Relaxed structures: Zr5TaN6

In Zr5TaN6, one N atom in 12 (next to 1 Ta and 5 Zr) was replaced by S or As. All runs used one cell of 24 atoms, in which the atoms and the lattice relaxed.

Zr5TaN6 (Pm), relaxed in r2SCAN:
{"group": "Pm", "cell": {"a": 3.146, "b": 5.486, "c": 8.336, "beta": 100.86}, "sites": [["N", "2c", 0.3368, 0.2459, 0.6735], ["N", "2c", 0.6665, 0.2499, 0.333], ["N", "2c", 0.9968, 0.2428, 0.9935], ["Ta", "1a", 0.4439, 0, 0.8871], ["Zr", "1a", 0.11, 0, 0.2194], ["Zr", "1a", 0.7798, 0, 0.559], ["Zr", "1b", 0.222, 0.5, 0.4445], ["Zr", "1b", 0.5554, 0.5, 0.1115], ["Zr", "1b", 0.8887, 0.5, 0.7784]]}

Zr5TaN6 (Pm), relaxed in PBEsol:
{"group": "Pm", "cell": {"a": 3.125, "b": 5.439, "c": 8.281, "beta": 100.86}, "sites": [["N", "2c", 0.3366, 0.2459, 0.6732], ["N", "2c", 0.6665, 0.2501, 0.333], ["N", "2c", 0.997, 0.2426, 0.9939], ["Ta", "1a", 0.444, 0, 0.8872], ["Zr", "1a", 0.1104, 0, 0.2201], ["Zr", "1a", 0.7795, 0, 0.5584], ["Zr", "1b", 0.2222, 0.5, 0.445], ["Zr", "1b", 0.555, 0.5, 0.1108], ["Zr", "1b", 0.8887, 0.5, 0.7784]]}

Zr5TaN6 (Pm), relaxed in r2SCAN+D3(BJ):
{"group": "Pm", "cell": {"a": 3.134, "b": 5.468, "c": 8.306, "beta": 100.86}, "sites": [["N", "2c", 0.3367, 0.246, 0.6734], ["N", "2c", 0.6665, 0.2499, 0.3331], ["N", "2c", 0.9968, 0.2429, 0.9936], ["Ta", "1a", 0.4439, 0, 0.8872], ["Zr", "1a", 0.1101, 0, 0.2195], ["Zr", "1a", 0.7798, 0, 0.5589], ["Zr", "1b", 0.222, 0.5, 0.4446], ["Zr", "1b", 0.5554, 0.5, 0.1114], ["Zr", "1b", 0.8887, 0.5, 0.7783]]}

Zr5TaN6 (Pm), relaxed in HSE06:
{"group": "Pm", "cell": {"a": 3.135, "b": 5.445, "c": 8.305, "beta": 100.86}, "sites": [["N", "2c", 0.3365, 0.2462, 0.673], ["N", "2c", 0.6666, 0.25, 0.3332], ["N", "2c", 0.997, 0.2433, 0.9938], ["Ta", "1a", 0.444, 0, 0.8871], ["Zr", "1a", 0.1102, 0, 0.2195], ["Zr", "1a", 0.7798, 0, 0.5588], ["Zr", "1b", 0.2219, 0.5, 0.4445], ["Zr", "1b", 0.5554, 0.5, 0.1115], ["Zr", "1b", 0.8886, 0.5, 0.7784]]}

Zr5TaN6 (Pm), relaxed in HSEsol:
{"group": "Pm", "cell": {"a": 3.117, "b": 5.412, "c": 8.259, "beta": 100.86}, "sites": [["N", "2c", 0.3365, 0.2461, 0.673], ["N", "2c", 0.6666, 0.2501, 0.3331], ["N", "2c", 0.997, 0.2432, 0.9939], ["Ta", "1a", 0.444, 0, 0.8872], ["Zr", "1a", 0.1102, 0, 0.2197], ["Zr", "1a", 0.7797, 0, 0.5587], ["Zr", "1b", 0.222, 0.5, 0.4447], ["Zr", "1b", 0.5553, 0.5, 0.1112], ["Zr", "1b", 0.8886, 0.5, 0.7784]]}

S substituting for N (next to 1 Ta and 5 Zr) in Zr5TaN6 (Pm), 1 in 12, relaxed in r2SCAN:
24
Lattice="-0.001 -6.3566 -0.0001 -5.5842 -3.1792 -0.0042 -0.006 1.5891 -8.2778" pbc="T T T"
N -4.251 -4.748 -8.271
N -4.25 -1.611 -8.263
N -1.363 -4.777 -8.236
N -1.361 -1.58 -8.237
Ta -5.54 -6.356 -7.479
Ta -0.031 0 -7.341
Zr -2.897 -4.856 -6.51
Zr -2.895 -1.5 -6.506
N -4.21 -6.357 -5.551
N -4.239 -3.179 -5.621
S -1.397 -3.178 -5.559
N -1.377 -0.001 -5.574
Zr -5.496 -8.024 -4.576
Zr -5.494 -4.691 -4.573
Zr -2.771 -6.358 -3.676
Zr -2.844 -3.18 -3.546
N -1.385 -1.582 -2.753
N -4.174 -7.925 -2.73
N -4.174 -4.789 -2.72
N -1.389 -4.776 -2.748
Zr -5.582 -6.359 -1.828
Zr -0.015 0.003 -1.807
Zr -2.786 -4.767 -0.912
Zr -2.769 -1.592 -0.926

S substituting for N (next to 1 Ta and 5 Zr) in Zr5TaN6 (Pm), 1 in 12, relaxed in PBEsol:
24
Lattice="-0.0009 -6.315 0 -5.5323 -3.1583 -0.0028 -0.0039 1.5787 -8.2194" pbc="T T T"
N -4.207 -4.716 -8.216
N -1.347 -4.746 -8.179
N -4.206 -1.6 -8.208
N -1.345 -1.568 -8.181
Ta -5.48 -6.313 -7.42
Ta -0.028 0 -7.292
Zr -2.865 -4.819 -6.457
Zr -2.864 -1.497 -6.455
N -4.189 -3.158 -5.571
N -4.178 -6.316 -5.513
S -1.38 -3.158 -5.519
N -1.363 -0.001 -5.534
Zr -5.449 -7.969 -4.538
Zr -5.448 -4.662 -4.536
Zr -2.746 -6.315 -3.655
Zr -2.817 -3.161 -3.531
N -4.137 -7.874 -2.708
N -4.136 -4.756 -2.699
N -1.377 -4.745 -2.727
N -1.374 -1.571 -2.732
Zr -5.533 -6.315 -1.822
Zr -0.013 0 -1.799
Zr -2.758 -4.739 -0.897
Zr -2.745 -1.578 -0.919

S substituting for N (next to 1 Ta and 5 Zr) in Zr5TaN6 (Pm), 1 in 12, relaxed in r2SCAN+D3(BJ):
24
Lattice="-0.0016 -6.3341 0.0007 -5.5637 -3.1685 -0.0038 -0.0058 1.5844 -8.2473" pbc="T T T"
N -1.359 -4.759 -8.205
N -4.234 -4.729 -8.241
N -4.233 -1.606 -8.234
N -1.356 -1.573 -8.207
Ta -5.519 -6.332 -7.449
Ta -0.029 0.001 -7.315
Zr -2.885 -4.838 -6.484
Zr -2.882 -1.496 -6.481
N -4.22 -3.168 -5.597
N -1.372 0 -5.552
N -4.197 -6.335 -5.529
S -1.392 -3.167 -5.537
Zr -5.478 -7.996 -4.557
Zr -5.475 -4.675 -4.555
Zr -2.763 -6.335 -3.663
Zr -2.835 -3.17 -3.536
N -4.16 -7.896 -2.719
N -4.16 -4.773 -2.709
N -1.385 -4.759 -2.738
N -1.381 -1.576 -2.743
Zr -5.563 -6.336 -1.822
Zr -0.014 0.003 -1.801
Zr -2.776 -4.751 -0.907
Zr -2.76 -1.586 -0.922

S substituting for N (next to 1 Ta and 5 Zr) in Zr5TaN6 (Pm), 1 in 12, relaxed in HSE06:
24
Lattice="-0.0016 -6.335 0.0009 -5.5397 -3.1689 -0.0037 -0.0057 1.5849 -8.2484" pbc="T T T"
N -1.355 -4.759 -8.208
N -4.213 -4.733 -8.245
N -4.213 -1.603 -8.237
N -1.353 -1.573 -8.211
Ta -5.5 -6.333 -7.448
Ta -0.026 0.002 -7.313
Zr -2.871 -4.842 -6.488
Zr -2.869 -1.493 -6.485
N -4.201 -3.168 -5.592
N -4.179 -6.335 -5.529
S -1.391 -3.167 -5.533
N -1.367 -0.001 -5.548
Zr -5.453 -7.996 -4.56
Zr -5.449 -4.677 -4.557
Zr -2.75 -6.336 -3.662
Zr -2.825 -3.169 -3.534
N -4.141 -7.897 -2.719
N -4.14 -4.774 -2.71
N -1.38 -4.76 -2.739
N -1.375 -1.576 -2.746
Zr -5.538 -6.338 -1.823
Zr -0.015 0.004 -1.801
Zr -2.766 -4.751 -0.907
Zr -2.746 -1.586 -0.919

S substituting for N (next to 1 Ta and 5 Zr) in Zr5TaN6 (Pm), 1 in 12, relaxed in HSEsol:
24
Lattice="-0.0008 -6.2986 0.0001 -5.505 -3.15 -0.0027 -0.0039 1.5747 -8.199" pbc="T T T"
N -4.184 -4.706 -8.197
N -1.343 -4.733 -8.159
N -4.184 -1.595 -8.188
N -1.341 -1.565 -8.162
Ta -5.461 -6.298 -7.401
Ta -0.024 0 -7.271
Zr -2.849 -4.812 -6.447
Zr -2.848 -1.487 -6.443
N -4.17 -3.15 -5.557
N -4.154 -6.299 -5.496
S -1.378 -3.149 -5.501
N -1.357 -0.001 -5.515
Zr -5.42 -7.949 -4.531
Zr -5.417 -4.649 -4.529
Zr -2.733 -6.299 -3.643
Zr -2.807 -3.151 -3.518
N -4.115 -7.852 -2.702
N -4.114 -4.746 -2.692
N -1.371 -4.732 -2.723
N -1.367 -1.567 -2.728
Zr -5.504 -6.3 -1.814
Zr -0.013 0.002 -1.792
Zr -2.746 -4.724 -0.898
Zr -2.73 -1.576 -0.914

As substituting for N (next to 1 Ta and 5 Zr) in Zr5TaN6 (Pm), 1 in 12, relaxed in r2SCAN:
24
Lattice="-0.0015 -6.3996 0.0003 -5.5826 -3.2011 -0.0209 -0.031 1.6003 -8.3624" pbc="T T T"
N -1.394 -4.817 -8.337
N -1.392 -1.581 -8.337
Ta -5.565 -6.399 -7.618
Ta -0.067 0.001 -7.422
Zr -2.95 -4.905 -6.601
Zr -2.948 -1.493 -6.599
N -4.289 -3.2 -5.748
N -4.199 -6.401 -5.581
As -1.421 -3.199 -5.603
N -1.399 0 -5.647
Zr -5.476 -8.099 -4.621
Zr -5.473 -4.702 -4.618
Zr -2.775 -6.401 -3.721
Zr -2.846 -3.204 -3.53
N -4.169 -7.967 -2.752
N -1.387 -4.819 -2.765
N -1.384 -1.582 -2.768
N -4.17 -4.834 -2.74
Zr -5.582 -6.402 -1.865
Zr -0.02 0.002 -1.827
Zr -2.786 -4.802 -0.927
Zr -2.766 -1.6 -0.946
N -4.252 -6.367 -0.026
N -4.252 -3.236 -0.016

As substituting for N (next to 1 Ta and 5 Zr) in Zr5TaN6 (Pm), 1 in 12, relaxed in PBEsol:
24
Lattice="-0.0009 -6.3595 0.0002 -5.5314 -3.1805 -0.0161 -0.0237 1.5901 -8.301" pbc="T T T"
N -1.371 -4.786 -8.274
N -1.369 -1.571 -8.276
Ta -5.497 -6.358 -7.553
Ta -0.058 0.001 -7.369
Zr -2.916 -4.872 -6.546
Zr -2.915 -1.487 -6.547
N -4.229 -3.18 -5.684
As -1.4 -3.179 -5.561
N -1.381 0 -5.601
N -4.173 -6.36 -5.547
Zr -5.423 -8.048 -4.577
Zr -5.421 -4.672 -4.576
Zr -2.747 -6.36 -3.697
Zr -2.823 -3.184 -3.516
N -4.131 -7.919 -2.725
N -4.132 -4.802 -2.713
N -1.375 -4.788 -2.745
N -1.372 -1.573 -2.749
Zr -5.534 -6.358 -1.855
Zr -0.017 -0.002 -1.816
Zr -2.756 -4.775 -0.909
Zr -2.741 -1.586 -0.938
N -4.21 -6.328 -0.028
N -4.209 -3.214 -0.019

As substituting for N (next to 1 Ta and 5 Zr) in Zr5TaN6 (Pm), 1 in 12, relaxed in r2SCAN+D3(BJ):
24
Lattice="-0.0022 -6.3775 0.0009 -5.5621 -3.1907 -0.0191 -0.0286 1.5956 -8.3295" pbc="T T T"
N -1.387 -4.799 -8.303
N -1.384 -1.574 -8.304
Ta -5.541 -6.375 -7.583
Ta -0.062 0.002 -7.393
Zr -2.936 -4.888 -6.572
Zr -2.932 -1.488 -6.572
N -4.267 -3.19 -5.719
N -4.186 -6.379 -5.559
As -1.414 -3.188 -5.58
N -1.392 0 -5.623
Zr -5.458 -8.072 -4.599
Zr -5.454 -4.687 -4.597
Zr -2.766 -6.379 -3.706
Zr -2.838 -3.193 -3.521
N -1.384 -4.802 -2.755
N -1.38 -1.577 -2.758
N -4.155 -7.939 -2.739
N -4.156 -4.818 -2.727
Zr -5.564 -6.379 -1.857
Zr -0.019 0.001 -1.82
Zr -2.775 -4.786 -0.921
Zr -2.756 -1.594 -0.942
N -4.236 -6.344 -0.026
N -4.235 -3.225 -0.016

As substituting for N (next to 1 Ta and 5 Zr) in Zr5TaN6 (Pm), 1 in 12, relaxed in HSE06:
24
Lattice="-0.0021 -6.3793 0.001 -5.5407 -3.1915 -0.0172 -0.0257 1.5962 -8.3292" pbc="T T T"
N -1.38 -4.799 -8.302
N -1.377 -1.575 -8.304
Ta -5.516 -6.376 -7.578
Ta -0.057 0.003 -7.39
Zr -2.925 -4.889 -6.572
Zr -2.921 -1.489 -6.571
N -4.248 -3.19 -5.709
N -4.17 -6.38 -5.561
As -1.409 -3.189 -5.578
N -1.388 0 -5.618
Zr -5.436 -8.074 -4.597
Zr -5.432 -4.689 -4.596
Zr -2.754 -6.381 -3.706
Zr -2.827 -3.194 -3.52
N -1.377 -4.803 -2.755
N -1.374 -1.577 -2.759
N -4.136 -7.942 -2.738
N -4.137 -4.819 -2.725
Zr -5.539 -6.381 -1.857
Zr -0.018 0.002 -1.82
Zr -2.765 -4.787 -0.919
Zr -2.744 -1.595 -0.942
N -4.217 -6.346 -0.028
N -4.216 -3.226 -0.017

As substituting for N (next to 1 Ta and 5 Zr) in Zr5TaN6 (Pm), 1 in 12, relaxed in HSEsol:
24
Lattice="-0.0011 -6.3429 0.0004 -5.506 -3.1725 -0.0137 -0.0202 1.5863 -8.276" pbc="T T T"
N -1.361 -1.567 -8.25
N -1.363 -4.773 -8.248
Ta -5.471 -6.341 -7.522
Ta -0.05 0 -7.345
Zr -2.898 -4.86 -6.527
Zr -2.896 -1.482 -6.526
N -4.21 -3.172 -5.664
N -1.375 0 -5.581
N -4.145 -6.344 -5.528
As -1.395 -3.171 -5.542
Zr -5.399 -8.027 -4.564
Zr -5.396 -4.66 -4.563
Zr -2.736 -6.344 -3.684
Zr -2.812 -3.175 -3.504
N -4.11 -7.896 -2.716
N -4.111 -4.791 -2.704
N -1.368 -4.775 -2.738
N -1.366 -1.569 -2.742
Zr -5.506 -6.343 -1.844
Zr -0.016 0 -1.809
Zr -2.744 -4.76 -0.909
Zr -2.728 -1.584 -0.934
N -4.189 -6.309 -0.026
N -4.188 -3.207 -0.016
